Computed properties of Pt4GeS4Se (R3m)

Pt4GeS4Se was built from Sn4GeS4Se (R3m; itself made from Sn4GeSeTe4 by substitution) by replacing Sn by Pt.

VASP relaxed the cell in r2SCAN, with PBE PAW potentials (S, Ge_d, Se, Pt), a 500 eV cutoff, Gaussian smearing of 0.1 eV. A copy was also relaxed with PBEsol (VASP), the machine-learned potential PET-OMat-S and N12 (VASP).

Computing times, on virtual CPUs of a shared Intel Xeon server
Method | k-points | One run
r2SCAN (VASP) | 10×10×10 | 3.6 min on 16 CPUs
PBEsol (VASP) | 10×10×10 | 2.4 min on 4 CPUs
N12 (VASP) | 10×10×10 | 3.5 min on 4 CPUs
HSE06 (VASP) | 5×5×5 | 45 min on 16 CPUs
PET-OMat-S | n/a | under 1 s on 1 CPU
One run is the wall time to compute the 10-atom cell from scratch, at fixed geometry with those k-points, plus any analysis of its bands, orbitals and charges, which differs between methods.

A machine-learned potential finds that this structure, once disturbed, distorts and gains at least 336 meV per atom. The formation energy's elemental references include the S8 molecule. N12 is a nonseparable gradient functional of the Minnesota family, fitted to molecules and solids. The density of states is a broadened average over interpolated bands, and can be 20% or more from the value at the Fermi level itself.

The crystal is trigonal, R3m (No. 160, hexagonal axes), with a = 3.643 Å, c = 43.549 Å. Its sites are S 3a (0, 0, 0.8966), 3a (0, 0, 0.4992), 3a (0, 0, 0.1020), 3a (0, 0, 0.7052); Ge 3a (0, 0, 0.0029); Se 3a (0, 0, 0.2969); Pt 3a (0, 0, 0.5960), 3a (0, 0, 0.1979), 3a (0, 0, 0.8006), 3a (0, 0, 0.4027).

At 0 K, PET-OMat-S finds it unstable, with imaginary vibration at the zone centre (down to 93i cm⁻¹).

Formation energy (eV/atom): r2SCAN gives −0.044, PBEsol gives −0.073, PET-OMat-S gives 0.016, N12 gives 0.089
Volume per atom (Å³): r2SCAN gives 16.68, PBEsol gives 16.28, PET-OMat-S gives 17.10, N12 gives 16.14
Density of states at E_F (states/eV per atom): r2SCAN gives 0.48, PBEsol gives 0.50, N12 gives 0.50

It has no band gap in r2SCAN.